Rb2NaInI4 (P2/m)

The starting structure is a calculated one from the Alexandria database (agm004862053).

How was it computed?
r2SCAN: meta-GGA DFT (our DFT code), gave the structure
HSE06: hybrid DFT (VASP), at the r2SCAN geometry
PBEsol: plane-wave DFT (our DFT code), relaxed for itself

Computing times, on virtual CPUs of a shared AMD EPYC server
Method | k-points | One run
r2SCAN (our DFT code) | 3×5×3 | 58 s on 1 CPU
PBEsol (our DFT code) | 3×5×3 | 30 s on 1 CPU
r2SCAN+D3(BJ)-ATM (our DFT code) | 3×5×3 | 40 s on 1 CPU
TASK (VASP) | 3×5×3 | not given
HSE06 (VASP) | 2×3×2 | not given
PBE0 (our DFT code) | 2×3×2 | 69 s on 1 CPU
One run is the wall time to compute the 8-atom cell from scratch, at fixed geometry with those k-points, plus any analysis of its bands, orbitals and charges, which differs between methods.

Spin-orbit coupling is left out of the properties listed below, though the crystal holds I. The formation energy's elemental references include the I2 molecule.

What does the calculation predict?
Property | Method and value
Band gap (eV) | r2SCAN gives 3.10, HSE06 gives 3.47, PBEsol gives 2.59
Formation energy (eV/atom) | r2SCAN gives −1.460, PBEsol gives −1.296
Volume per atom (Å³) | r2SCAN gives 44.44, PBEsol gives 42.34
Bulk modulus (GPa) | PBEsol gives 14
Harmonic-mean electron mass (m_e) | r2SCAN gives 0.548, PBEsol gives 0.493
Mean electronic permittivity | r2SCAN gives 3.40, PBEsol gives 3.77

In r2SCAN the gap is indirect; the valence edge is mainly I p and In s. TASK in the program VASP disagrees on the band gap, giving 4.38 eV.

What is known of its stability?
At 0 K, r2SCAN finds a vibration that is very soft or unstable.

Where are the atoms?
data_Rb2NaInI4
_symmetry_space_group_name_H-M 'P2/m'
_symmetry_Int_Tables_number 10
_cell_length_a 8.665
_cell_length_b 4.985
_cell_length_c 8.712
_cell_angle_alpha 90
_cell_angle_beta 109.16
_cell_angle_gamma 90
loop_
_atom_site_label
_atom_site_fract_x
_atom_site_fract_y
_atom_site_fract_z
Na1 0.5 0.5 0
Rb1 0 0 0
Rb2 0 0.5 0.5
In1 0.5 0 0.5
I1 0.7222 0 0.2305
I2 0.2723 0.5 0.2448